Computed properties of Sr2AgBi (Pm-3m)

This crystal was modelled from Sr2AgBi (Fm-3m) by rearranging the Ag and Bi atoms into a pattern of space group Pm-3m.

How was it computed?
Structure relaxed by r2SCAN in the program VASP. Relaxed separately: PBEsol (VASP) and the machine-learned potential PET-OMat-S.

Computing times, on virtual CPUs of a shared AMD EPYC server
Method | k-points | One run
r2SCAN (VASP) | 4×4×4 | not given
r2SCAN (GPAW) | 4×4×4 | 64 min on 8 CPUs
PBEsol (VASP) | 4×4×4 | not given
MGGAC (VASP) | 4×4×4 | not given
MS2 (VASP) | 4×4×4 | not given
PBEsol0 (VASP) | 2×2×2 | not given
HSE06 (VASP) | 2×2×2 | not given
PET-OMat-S | n/a | under 1 s on 1 CPU
One run is the wall time to compute the 16-atom cell from scratch, at fixed geometry with those k-points, plus any analysis of its bands, orbitals and charges, which differs between methods.

What does the calculation predict?
Property | Method and value
Formation energy (eV/atom) | r2SCAN gives −0.647, PBEsol gives −0.564, PET-OMat-S gives −0.559
Volume per atom (Å³) | r2SCAN gives 32.60, PBEsol gives 31.20, PET-OMat-S gives 33.19
Bulk modulus (GPa) | PET-OMat-S gives 29

It has no band gap in r2SCAN.

What is known of its stability?
At 0 K, PET-OMat-S finds no imaginary vibration at the zone centre. In r2SCAN another ordering, of space group Fm-3m, lies 86 meV/atom lower.

Where are the atoms?
The crystal is cubic, Pm-3m (No. 221), with a = 8.050 Å. Its sites are Sr 8g (0.250, 0.250, 0.250); Ag 3d (0, 0, 1/2), 1a (0, 0, 0); Bi 1b (1/2, 1/2, 1/2), 3c (0, 1/2, 1/2).